Relaxed structures: AlNbO4

Biaxial strain was applied to AlNbO4 in the (001) plane. Positive strain is tensile. Indices refer to the conventional cell of the ordered crystal (Imm2). The atoms and the rest of the lattice relaxed, so that the only stress is the imposed one.

AlNbO4 (Imm2), +1% biaxial strain in the (001) plane, relaxed in PBE (Quantum ESPRESSO):
{"group": "Imm2", "cell": {"a": 3.859, "b": 6.09, "c": 8.719}, "sites": [["Al", "2a", 0, 0, 0.864], ["Nb", "2b", 0, 0.5, 0.6389], ["O", "2a", 0, 0, 0.0781], ["O", "2b", 0, 0.5, 0.4085], ["O", "4d", 0, 0.2499, 0.7552]]}

AlNbO4 (Imm2), +2% biaxial strain in the (001) plane, relaxed in PBE (Quantum ESPRESSO):
{"group": "Imm2", "cell": {"a": 3.897, "b": 6.151, "c": 8.58}, "sites": [["Al", "2a", 0, 0, 0.863], ["Nb", "2b", 0, 0.5, 0.6391], ["O", "2a", 0, 0, 0.0797], ["O", "2b", 0, 0.5, 0.4069], ["O", "4d", 0, 0.2503, 0.7557]]}

AlNbO4 (Imm2), +3% biaxial strain in the (001) plane, relaxed in PBE (Quantum ESPRESSO):
{"group": "Imm2", "cell": {"a": 3.935, "b": 6.211, "c": 8.443}, "sites": [["Al", "2a", 0, 0, 0.8619], ["Nb", "2b", 0, 0.5, 0.6393], ["O", "2a", 0, 0, 0.0814], ["O", "2b", 0, 0.5, 0.4052], ["O", "4d", 0, 0.2505, 0.7561]]}

AlNbO4 (Imm2), +3% biaxial strain in the (001) plane, other dimensions held, relaxed in PBE (Quantum ESPRESSO):
{"group": "Imm2", "cell": {"a": 3.935, "b": 6.211, "c": 8.858}, "sites": [["Al", "2a", 0, 0, 0.8638], ["Nb", "2b", 0, 0.5, 0.6392], ["O", "2a", 0, 0, 0.0773], ["O", "2b", 0, 0.5, 0.412], ["O", "4d", 0, 0.2508, 0.7539]]}
